Relaxed structures: SrCaTi2O6

The amount of Fe in SrCaTi2O6 was varied, by putting it in place of one Ti atom in cells of 40 and 20 atoms. In each cell the atoms and the lattice relaxed.

SrCaTi2O6 (Cmcm), relaxed in PBEsol (VASP):
{"group": "Cmcm", "cell": {"a": 7.69, "b": 7.721, "c": 7.718}, "sites": [["Ca", "4c", 0, 0.4882, 0.25], ["O", "8e", 0.2222, 0, 0], ["O", "8f", 0, 0.282, 0.541], ["O", "8g", 0.2086, 0.2577, 0.25], ["Sr", "4c", 0, 0.0097, 0.75], ["Ti", "8d", 0.25, 0.25, 0]]}

Fe substituting for Ti in SrCaTi2O6 (Cmcm), 12.5% Fe, spin-polarized, relaxed in PBEsol (VASP):
{"group": "P-1", "cell": {"a": 7.662, "b": 7.702, "c": 9.399, "alpha": 114.18, "beta": 113.99, "gamma": 90.08}, "sites": [["Ca", "2i", 0.1418, 0.6343, 0.2577], ["Ca", "2i", 0.3761, 0.8578, 0.7434], ["Fe", "1h", 0.5, 0.5, 0.5], ["O", "2i", 0.0165, 0.2468, 0.4953], ["O", "2i", 0.0214, 0.3054, 0.0441], ["O", "2i", 0.0805, 0.1397, 0.7522], ["O", "2i", 0.1641, 0.6295, 0.7502], ["O", "2i", 0.2195, 0.0011, 0.9991], ["O", "2i", 0.2349, 0.5073, 0.4648], ["O", "2i", 0.2707, 0.9999, 0.5437], ["O", "2i", 0.2842, 0.5045, 0.0088], ["O", "2i", 0.3333, 0.8737, 0.2499], ["O", "2i", 0.4159, 0.3716, 0.2623], ["O", "2i", 0.4795, 0.1983, 0.9634], ["O", "2i", 0.4878, 0.2546, 0.5057], ["Sr", "2i", 0.1311, 0.1404, 0.2541], ["Sr", "2i", 0.373, 0.3695, 0.7471], ["Ti", "1b", 0, 0, 0.5], ["Ti", "1f", 0.5, 0, 0.5], ["Ti", "1g", 0, 0.5, 0.5], ["Ti", "2i", 0.244, 0.2486, 0.995], ["Ti", "2i", 0.2507, 0.751, 0.0006]]}

Fe substituting for Ti in SrCaTi2O6 (Cmcm), 25% Fe, spin-polarized, relaxed in PBEsol (VASP):
20
Lattice="3.8055 -3.8182 0.0028 3.8125 3.8252 -0.0015 0.0013 -0.0043 7.6538" pbc="T T T"
Ti 1.903 -1.909 0.001
O 5.993 0.006 0.019
Ti 1.906 1.913 -0.001
O 3.815 1.607 0.276
O 5.439 -1.873 1.921
Sr 3.825 3.766 1.949
O 2.182 -1.84 1.961
Ca 3.821 -0.074 1.977
O 3.852 1.784 3.562
Fe 1.903 -1.911 3.828
O 1.836 -0.033 3.847
O 5.784 0.035 3.809
Ti 1.907 1.91 3.826
O 3.767 -1.781 4.094
Sr 3.794 -3.764 5.706
Ca 3.798 0.076 5.678
O 5.438 1.843 5.694
O 2.18 1.876 5.735
O 3.805 -1.604 7.379
O 1.626 -0.004 7.636
